Tetragonal HfFePtSi2 from first principles

This crystal was built from HfFeNiSi2 (I-4m2) by replacing Ni by Pt.

The geometry is from PBEsol (VASP, 450 eV cutoff) under symmetry constraints. Values from the hybrid HSE06 (VASP), the machine-learned potential PET-OMat-S and r2SCAN (VASP) follow a separate relaxation.

Computing times, on virtual CPUs of a shared Intel Xeon server
Method | k-points | One run
PBEsol (VASP) | 10×10×10 | 59 s on 1 CPU
r2SCAN (VASP) | 10×10×10 | 2.4 min on 2 CPUs
r2SCAN-L (VASP) | 10×10×10 | 2.6 min on 1 CPU
HSE06 (VASP) | 8×8×8 | 11 min on 16 CPUs
RPA@r2SCAN (VASP) | n/a | 1.7 h on 16 CPUs
PET-OMat-S | n/a | under 1 s on 1 CPU
One run is the wall time to compute the 5-atom cell from scratch, at fixed geometry with those k-points, plus any analysis of its bands, orbitals and charges, which differs between methods. HSE06 (VASP) takes its exact exchange from every second k-point along each axis. The RPA's time for a cell covers about twenty starts of its program, on the primitive cell and several k-meshes, which count as one run.

The properties listed below are for a state with no moment on Fe. HSE06 tends to make a metal's bands too wide and its moments too large, so a GGA is often nearer to measurement. The density of states is a broadened average over interpolated bands, and can be 20% or more from the value at the Fermi level itself.

{"space_group": "I-4m2 (No. 119)", "abc_angstrom": [3.826, 3.826, 9.799], "angles": [90, 90, 90], "sites": [["Si", "4e", 0, 0, 0.384], ["Fe", "2c", 0, 0.5, 0.25], ["Pt", "2d", 0.5, 0, 0.25], ["Hf", "2a", 0, 0, 0]]}

Property | Method and value
Formation energy (eV/atom) | PBEsol gives −0.785, HSE06 gives −0.590, PET-OMat-S gives −0.700, r2SCAN gives −0.655
Volume per atom (Å³) | PBEsol gives 14.35, HSE06 gives 14.40, PET-OMat-S gives 14.73, r2SCAN gives 14.48
Bulk modulus (GPa) | PBEsol gives 209, PET-OMat-S gives 186, r2SCAN gives 209
Density of states at E_F (states/eV per atom) | PBEsol gives 0.44, HSE06 gives 0.27, r2SCAN gives 0.39
Shear modulus (GPa) | PBEsol gives 98, PET-OMat-S gives 83, r2SCAN gives 103
Debye temperature from elasticity (K) | PBEsol gives 403, PET-OMat-S gives 374, r2SCAN gives 414
Highest phonon at Γ (cm⁻¹) | PBEsol gives 566, PET-OMat-S gives 543, r2SCAN gives 567

It has no band gap in PBEsol, and the states at the Fermi level are mainly Fe d and Hf d. It has none in HSE06 either.

At 0 K, PBEsol finds no imaginary vibration at the zone centre. The RPA's numerical error is about 5 meV per atom in a crystal with a clear gap and 15 in one without, or at times three times that, so it doesn't resolve smaller differences. Its formation energies count from magnetic elements whose own energies can be 0.1 to 0.2 eV per atom off. In RPA@r2SCAN (VASP), at the PBEsol geometry and so with some strain energy, this crystal's formation energy from the elements is −0.612 eV/atom.